Relaxed structures: HfZrIr4Zn2

In HfZrIr4Zn2, one Zr atom in 4 was replaced by Sc, Ti or Ta. All runs used one cell of 32 atoms, in which the atoms and the lattice relaxed.

HfZrIr4Zn2 (P4/mmm), relaxed in r2SCAN:
{"group": "P4/mmm", "cell": {"a": 4.444, "c": 6.288}, "sites": [["Hf", "1a", 0, 0, 0], ["Ir", "4i", 0, 0.5, 0.2482], ["Zn", "1b", 0, 0, 0.5], ["Zn", "1c", 0.5, 0.5, 0], ["Zr", "1d", 0.5, 0.5, 0.5]]}

HfZrIr4Zn2 (P4/mmm), relaxed in PBEsol:
{"group": "P4/mmm", "cell": {"a": 4.422, "c": 6.256}, "sites": [["Hf", "1a", 0, 0, 0], ["Ir", "4i", 0, 0.5, 0.2485], ["Zn", "1b", 0, 0, 0.5], ["Zn", "1c", 0.5, 0.5, 0], ["Zr", "1d", 0.5, 0.5, 0.5]]}

HfZrIr4Zn2 (P4/mmm), relaxed in HSE06:
{"group": "P4/mmm", "cell": {"a": 4.439, "c": 6.28}, "sites": [["Hf", "1a", 0, 0, 0], ["Ir", "4i", 0, 0.5, 0.2488], ["Zn", "1b", 0, 0, 0.5], ["Zn", "1c", 0.5, 0.5, 0], ["Zr", "1d", 0.5, 0.5, 0.5]]}

Sc substituting for Zr in HfZrIr4Zn2 (P4/mmm), 1 in 4, relaxed in r2SCAN:
{"group": "I4/mmm", "cell": {"a": 8.874, "c": 12.551}, "sites": [["Hf", "8f", 0.25, 0.25, 0.25], ["Ir", "16n", 0, 0.2493, 0.3744], ["Ir", "16n", 0, 0.2496, 0.1257], ["Sc", "2b", 0, 0, 0.5], ["Zn", "4d", 0, 0.5, 0.25], ["Zn", "4e", 0, 0, 0.2513], ["Zn", "8h", 0.2486, 0.2486, 0.5], ["Zr", "2a", 0, 0, 0], ["Zr", "4c", 0, 0.5, 0]]}

Sc substituting for Zr in HfZrIr4Zn2 (P4/mmm), 1 in 4, relaxed in PBEsol:
{"group": "I4/mmm", "cell": {"a": 8.829, "c": 12.487}, "sites": [["Hf", "8f", 0.25, 0.25, 0.25], ["Ir", "16n", 0, 0.2492, 0.3747], ["Ir", "16n", 0, 0.2496, 0.1256], ["Sc", "2b", 0, 0, 0.5], ["Zn", "4d", 0, 0.5, 0.25], ["Zn", "4e", 0, 0, 0.2512], ["Zn", "8h", 0.2488, 0.2488, 0.5], ["Zr", "2a", 0, 0, 0], ["Zr", "4c", 0, 0.5, 0]]}

Sc substituting for Zr in HfZrIr4Zn2 (P4/mmm), 1 in 4, relaxed in HSE06:
{"group": "I4/mmm", "cell": {"a": 8.866, "c": 12.539}, "sites": [["Hf", "8f", 0.25, 0.25, 0.25], ["Ir", "16n", 0, 0.2496, 0.1254], ["Ir", "16n", 0, 0.2496, 0.3746], ["Sc", "2b", 0, 0, 0.5], ["Zn", "4d", 0, 0.5, 0.25], ["Zn", "4e", 0, 0, 0.2513], ["Zn", "8h", 0.2486, 0.2486, 0.5], ["Zr", "2a", 0, 0, 0], ["Zr", "4c", 0, 0.5, 0]]}

Ti substituting for Zr in HfZrIr4Zn2 (P4/mmm), 1 in 4, relaxed in r2SCAN:
{"group": "I4/mmm", "cell": {"a": 8.854, "c": 12.513}, "sites": [["Hf", "8f", 0.25, 0.25, 0.25], ["Ir", "16n", 0, 0.244, 0.1228], ["Ir", "16n", 0, 0.25, 0.374], ["Ti", "2a", 0, 0, 0], ["Zn", "4d", 0, 0.5, 0.25], ["Zn", "4e", 0, 0, 0.25], ["Zn", "8h", 0.25, 0.25, 0], ["Zr", "2b", 0, 0, 0.5], ["Zr", "4c", 0, 0.5, 0]]}

Ti substituting for Zr in HfZrIr4Zn2 (P4/mmm), 1 in 4, relaxed in PBEsol:
{"group": "I4/mmm", "cell": {"a": 8.811, "c": 12.452}, "sites": [["Hf", "8f", 0.25, 0.25, 0.25], ["Ir", "16n", 0, 0.244, 0.1227], ["Ir", "16n", 0, 0.2501, 0.3742], ["Ti", "2a", 0, 0, 0], ["Zn", "4d", 0, 0.5, 0.25], ["Zn", "4e", 0, 0, 0.2502], ["Zn", "8h", 0.2498, 0.2498, 0.5], ["Zr", "2b", 0, 0, 0.5], ["Zr", "4c", 0, 0.5, 0]]}

Ti substituting for Zr in HfZrIr4Zn2 (P4/mmm), 1 in 4, relaxed in HSE06:
{"group": "I4/mmm", "cell": {"a": 8.843, "c": 12.5}, "sites": [["Hf", "8f", 0.25, 0.25, 0.25], ["Ir", "16n", 0, 0.2442, 0.1226], ["Ir", "16n", 0, 0.2499, 0.3744], ["Ti", "2a", 0, 0, 0], ["Zn", "4d", 0, 0.5, 0.25], ["Zn", "4e", 0, 0, 0.2499], ["Zn", "8h", 0.2499, 0.2499, 0], ["Zr", "2b", 0, 0, 0.5], ["Zr", "4c", 0, 0.5, 0]]}

Ta substituting for Zr in HfZrIr4Zn2 (P4/mmm), 1 in 4, relaxed in r2SCAN:
{"group": "I4/mmm", "cell": {"a": 8.895, "c": 12.49}, "sites": [["Hf", "8f", 0.25, 0.25, 0.25], ["Ir", "16n", 0, 0.245, 0.1234], ["Ir", "16n", 0, 0.2505, 0.3738], ["Ta", "2a", 0, 0, 0], ["Zn", "4d", 0, 0.5, 0.25], ["Zn", "4e", 0, 0, 0.2512], ["Zn", "8h", 0.2487, 0.2487, 0.5], ["Zr", "2b", 0, 0, 0.5], ["Zr", "4c", 0, 0.5, 0]]}

Ta substituting for Zr in HfZrIr4Zn2 (P4/mmm), 1 in 4, relaxed in PBEsol:
{"group": "I4/mmm", "cell": {"a": 8.845, "c": 12.45}, "sites": [["Hf", "8f", 0.25, 0.25, 0.25], ["Ir", "16n", 0, 0.2453, 0.1234], ["Ir", "16n", 0, 0.2505, 0.3739], ["Ta", "2a", 0, 0, 0], ["Zn", "4d", 0, 0.5, 0.25], ["Zn", "4e", 0, 0, 0.2513], ["Zn", "8h", 0.2486, 0.2486, 0.5], ["Zr", "2b", 0, 0, 0.5], ["Zr", "4c", 0, 0.5, 0]]}

Ta substituting for Zr in HfZrIr4Zn2 (P4/mmm), 1 in 4, relaxed in HSE06:
{"group": "I4/mmm", "cell": {"a": 8.88, "c": 12.491}, "sites": [["Hf", "8f", 0.25, 0.25, 0.25], ["Ir", "16n", 0, 0.2453, 0.1232], ["Ir", "16n", 0, 0.2504, 0.3742], ["Ta", "2a", 0, 0, 0], ["Zn", "4d", 0, 0.5, 0.25], ["Zn", "4e", 0, 0, 0.2512], ["Zn", "8h", 0.2488, 0.2488, 0.5], ["Zr", "2b", 0, 0, 0.5], ["Zr", "4c", 0, 0.5, 0]]}
